Si5GeP8 (Pm)

This crystal was built from Si3N4 (P63/m) by replacing 16.7% of the Si by Ge in an ordered pattern, then replacing N by P.

We optimised the atoms and lattice with plane-wave PBE, keeping the symmetry. For comparison we relaxed it with the machine-learned potential PET-MAD-S 1.6.

Computing times, on virtual CPUs of a shared Intel Xeon (Granite Rapids) server
Method | k-points | One run
PBE | 4×9×4 | 3.7 min on 1 CPU
r2SCAN | 4×9×4 | 2.3 min on 1 CPU
PET-MAD-S 1.6 | n/a | under 1 s on 1 CPU
One run is the wall time to compute the 14-atom cell from scratch, at fixed geometry with those k-points, plus any analysis of its bands, orbitals and charges, which differs between methods.

An atom moved by 0.9 Å as the cell relaxed, so its bonds may not be those that it was built with. A machine-learned potential finds that this structure, once disturbed, distorts and gains at least 17 meV per atom. The density of states is a broadened average over interpolated bands, and can be 20% or more from the value at the Fermi level itself. The formation energy's elemental references include orthorhombic P.

The crystal is monoclinic (Pm). Its primitive cell in extended XYZ format, in Å:
14
Lattice="9.608 0.0156 0 0 0 -3.6057 -4.7904 8.3549 0" pbc="T T T"
P 0.052 5.566 -0.901
P 4.81 2.75 -2.704
P 6.575 5.067 -0.901
P -2.696 8.245 -2.704
P 3.555 6.485 -2.704
P 1.915 3.213 -0.901
P -0.936 2.077 -2.704
P 5.987 0.077 -0.901
Ge -1.74 7.087 -0.901
Si 2.705 2.066 -2.704
Si 5.202 4.929 -2.704
Si -0.403 3.366 -0.901
Si 2.169 6.32 -0.901
Si 6.528 1.345 -2.704

At 0 K, PBE finds it unstable, with imaginary vibration at the zone centre (down to 152i cm⁻¹). In PBE it is unstable against its elements.

Property | Method and value
Formation energy (eV/atom) | PBE gives 0.022, PET-MAD-S 1.6 gives 0.002
Volume per atom (Å³) | PBE gives 20.69, PET-MAD-S 1.6 gives 20.63
Density of states within 0.4 eV of E_F (states/eV per atom) | PBE gives 0.13
Highest phonon at Γ (cm⁻¹) | PBE gives 528, PET-MAD-S 1.6 gives 545

It has no band gap in PBE, and the states at the Fermi level are mainly P p.